Relaxed structures: CdSiPAs

Films of CdSiPAs with (010) faces were cut to different thicknesses. Each has the bulk's composition, and bare surfaces. Indices refer to the conventional cell of the ordered crystal (Cc). On the tetragonal axes of the simpler crystal in which P and As aren't told apart, (010) is of the type {110}. The in-plane lattice was held at the bulk's, and all atoms relaxed.

The (010) surface of CdSiPAs (Cc), 4.1 Å film, relaxed in HSE06:
8
Lattice="6.7929 0.0289 0 -1.7652 6.4628 0 0 0 15.3138" pbc="T T F"
As 3.895 2.531 5.993
P -0.613 5.434 6.86
Si 5.658 3.293 7.201
Cd 3.411 0.323 7.313
Cd 2.529 3.555 8.001
Si 6.541 0.062 8.113
P 0.27 2.202 8.454
As 3.012 5.763 9.32

The (010) surface of CdSiPAs (Cc), 4.1 Å film, relaxed in PBEsol:
8
Lattice="6.7737 0 0 -1.7876 6.4411 0 0 0 15.3138" pbc="T T F"
As 3.865 2.477 5.995
P -0.617 5.427 6.846
Si 5.623 3.263 7.216
Cd 3.398 0.311 7.359
Cd 2.504 3.532 7.955
Si 6.517 0.043 8.098
P 0.277 2.206 8.468
As 2.971 5.697 9.319

The (010) surface of CdSiPAs (Cc), 4.1 Å film, relaxed in r2SCAN:
8
Lattice="6.7871 0.0324 0 -1.7604 6.461 0 0 0 15.3138" pbc="T T F"
As 3.888 2.534 5.992
P -0.603 5.428 6.864
Si 5.658 3.291 7.192
Cd 3.404 0.335 7.321
Cd 2.524 3.565 7.993
Si 6.539 0.06 8.122
P 0.277 2.197 8.45
As 3.008 5.764 9.322

The (010) surface of CdSiPAs (Cc), 8.1 Å film, relaxed in HSE06:
16
Lattice="6.7929 0.0289 0 -1.7652 6.4628 0 0 0 19.3872" pbc="T T F"
As 3.798 2.676 6.083
P -0.868 5.532 6.68
Cd 3.216 0.247 6.9
Si 5.646 3.378 7.158
P 0.291 2.289 8.494
Si 0.136 0.011 8.567
Cd 2.767 3.193 8.561
As 2.925 5.809 8.873
As -0.472 5.795 10.514
Si 3.532 0.026 10.82
Cd -0.63 3.178 10.826
P 3.687 2.304 10.894
Si 2.25 3.364 12.229
Cd 6.612 0.261 12.487
P 2.529 5.547 12.707
As 0.402 2.661 13.304

The (010) surface of CdSiPAs (Cc), 8.1 Å film, relaxed in PBEsol:
16
Lattice="6.7737 0 0 -1.7876 6.4411 0 0 0 19.3872" pbc="T T F"
As 3.756 2.654 6.115
P -0.88 5.519 6.673
Cd 3.181 0.261 6.971
Si 5.618 3.346 7.198
P 0.298 2.283 8.525
Si 0.144 0.002 8.571
Cd 2.756 3.145 8.574
As 2.89 5.745 8.868
As -0.497 5.745 10.519
Si 3.531 0.002 10.817
Cd -0.63 3.145 10.813
P 3.685 2.283 10.862
Si 2.231 3.346 12.189
Cd 6.568 0.261 12.416
P 2.507 5.519 12.714
As 0.369 2.654 13.273

The (010) surface of CdSiPAs (Cc), 8.1 Å film, relaxed in r2SCAN:
16
Lattice="6.7871 0.0324 0 -1.7604 6.461 0 0 0 19.3872" pbc="T T F"
As 3.786 2.678 6.085
P -0.858 5.532 6.675
Cd 3.211 0.256 6.916
Si 5.644 3.383 7.145
P 0.29 2.291 8.49
Si 0.139 0.01 8.565
Cd 2.765 3.187 8.559
As 2.93 5.804 8.875
As -0.464 5.787 10.512
Si 3.533 0.026 10.823
Cd -0.629 3.171 10.828
P 3.683 2.308 10.897
Si 2.251 3.367 12.243
Cd 6.605 0.272 12.471
P 2.535 5.549 12.713
As 0.393 2.661 13.302

The (010) surface of CdSiPAs (Cc), 12.2 Å film, relaxed in HSE06:
24
Lattice="6.7929 0.0289 0 -1.7652 6.4628 0 0 0 23.4607" pbc="T T F"
As 3.727 2.693 6.053
P -0.888 5.556 6.714
Cd 3.209 0.265 6.915
Si 5.58 3.394 7.115
P 0.245 2.309 8.414
Cd 2.697 3.197 8.535
Si 0.119 0.043 8.599
As 2.922 5.81 8.892
Cd -0.788 3.21 10.638
As -0.478 5.83 10.555
Si 3.536 0.059 10.814
P 3.589 2.321 10.823
Si 2.653 3.29 12.647
P 2.707 5.552 12.638
Cd -1.671 6.442 12.822
As 0.405 2.599 12.906
As 3.805 2.579 14.569
Si -0.763 3.274 14.862
Cd 1.814 6.428 14.925
P -0.638 5.54 15.047
Si 6.463 0.163 16.346
Cd 2.326 3.496 16.546
P -0.006 2.325 16.747
As 2.844 5.925 17.408

The (010) surface of CdSiPAs (Cc), 12.2 Å film, relaxed in PBEsol:
24
Lattice="6.7737 0 0 -1.7876 6.4411 0 0 0 23.4607" pbc="T T F"
As 3.682 2.668 6.091
P -0.902 5.55 6.738
Cd 3.178 0.28 7.009
Si 5.545 3.366 7.169
P 0.249 2.31 8.453
Cd 2.688 3.149 8.55
Si 0.123 0.044 8.628
As 2.887 5.744 8.91
Cd -0.802 3.197 10.629
As -0.509 5.794 10.589
Si 3.533 0.035 10.832
P 3.585 2.297 10.803
Si 2.639 3.255 12.629
P 2.691 5.518 12.657
Cd -1.695 6.418 12.831
As 0.385 2.573 12.872
As 3.781 2.523 14.55
Si -0.771 3.264 14.832
Cd 1.794 6.369 14.911
P -0.645 5.531 15.008
Si 6.438 0.145 16.292
Cd 2.284 3.501 16.452
P -0.008 2.329 16.723
As 2.789 5.889 17.37

The (010) surface of CdSiPAs (Cc), 12.2 Å film, relaxed in r2SCAN:
24
Lattice="6.7871 0.0324 0 -1.7604 6.461 0 0 0 23.4607" pbc="T T F"
As 3.714 2.697 6.053
P -0.88 5.557 6.712
Cd 3.203 0.276 6.931
Si 5.577 3.399 7.101
P 0.242 2.311 8.409
Cd 2.695 3.19 8.531
Si 0.12 0.043 8.598
As 2.925 5.803 8.895
Cd -0.783 3.209 10.636
As -0.472 5.827 10.558
Si 3.536 0.06 10.815
P 3.591 2.323 10.818
Si 2.656 3.29 12.646
P 2.711 5.554 12.643
Cd -1.664 6.439 12.824
As 0.408 2.597 12.903
As 3.805 2.573 14.566
Si -0.76 3.273 14.863
Cd 1.814 6.42 14.929
P -0.638 5.541 15.052
Si 6.457 0.169 16.36
Cd 2.323 3.507 16.529
P 0 2.326 16.749
As 2.834 5.927 17.408
